Relaxed structures: BaSb2Al2O7

In BaSb2Al2O7, one Al atom in 8 was replaced by Ga or Hg. All runs used one cell of 48 atoms, in which the atoms and the lattice relaxed.

BaSb2Al2O7 (R32), relaxed in r2SCAN (VASP):
{"group": "R32", "cell": {"a": 5.458, "c": 24.001}, "sites": [["Al", "6c", 0, 0, 0.4285], ["Ba", "3a", 0, 0, 0], ["O", "3b", 0, 0, 0.5], ["O", "18f", 0.0001, 0.5908, 0.9309], ["Sb", "6c", 0, 0, 0.2203]]}

Ga substituting for Al in BaSb2Al2O7 (R32), 1 in 8, relaxed in r2SCAN (VASP):
{"group": "R3", "cell": {"a": 10.933, "c": 24.084}, "sites": [["Al", "3a", 0, 0, 0.0727], ["Al", "9b", 0.1642, 0.8303, 0.2622], ["Al", "9b", 0.1646, 0.334, 0.4048], ["Ba", "3a", 0, 0, 0.4996], ["Ba", "9b", 0.1684, 0.8289, 0.8328], ["Ga", "3a", 0, 0, 0.9271], ["O", "3a", 0, 0, 0.0017], ["O", "9b", 0.0011, 0.5008, 0.0001], ["O", "9b", 0.0031, 0.7055, 0.5697], ["O", "9b", 0.0033, 0.7073, 0.4312], ["O", "9b", 0.0428, 0.1676, 0.2355], ["O", "9b", 0.0444, 0.1679, 0.0989], ["O", "9b", 0.1289, 0.4606, 0.0974], ["O", "9b", 0.1336, 0.4639, 0.2364], ["O", "9b", 0.1659, 0.0334, 0.7633], ["O", "9b", 0.1726, 0.0324, 0.9005], ["Sb", "3a", 0, 0, 0.2795], ["Sb", "3a", 0, 0, 0.7201], ["Sb", "9b", 0.0011, 0.4972, 0.2795], ["Sb", "9b", 0.164, 0.8304, 0.054]]}

Ga substituting for Al in BaSb2Al2O7 (R32), 1 in 8, relaxed in PBEsol (VASP):
{"group": "R3", "cell": {"a": 10.884, "c": 24.102}, "sites": [["Al", "3a", 0, 0, 0.0731], ["Al", "9b", 0.1651, 0.8315, 0.2618], ["Al", "9b", 0.1651, 0.3338, 0.4049], ["Ba", "3a", 0, 0, 0.4997], ["Ba", "9b", 0.1677, 0.83, 0.8329], ["Ga", "3a", 0, 0, 0.9273], ["O", "3a", 0, 0, 0.0018], ["O", "9b", 0.0011, 0.5006, 0], ["O", "9b", 0.002, 0.7011, 0.5692], ["O", "9b", 0.0023, 0.7024, 0.4313], ["O", "9b", 0.0368, 0.1672, 0.2353], ["O", "9b", 0.0387, 0.1678, 0.0992], ["O", "9b", 0.133, 0.4652, 0.0977], ["O", "9b", 0.1366, 0.4679, 0.236], ["O", "9b", 0.1661, 0.0305, 0.7637], ["O", "9b", 0.1724, 0.0302, 0.9006], ["Sb", "3a", 0, 0, 0.2797], ["Sb", "3a", 0, 0, 0.7199], ["Sb", "9b", 0.0001, 0.5019, 0.7205], ["Sb", "9b", 0.0014, 0.4986, 0.2797]]}
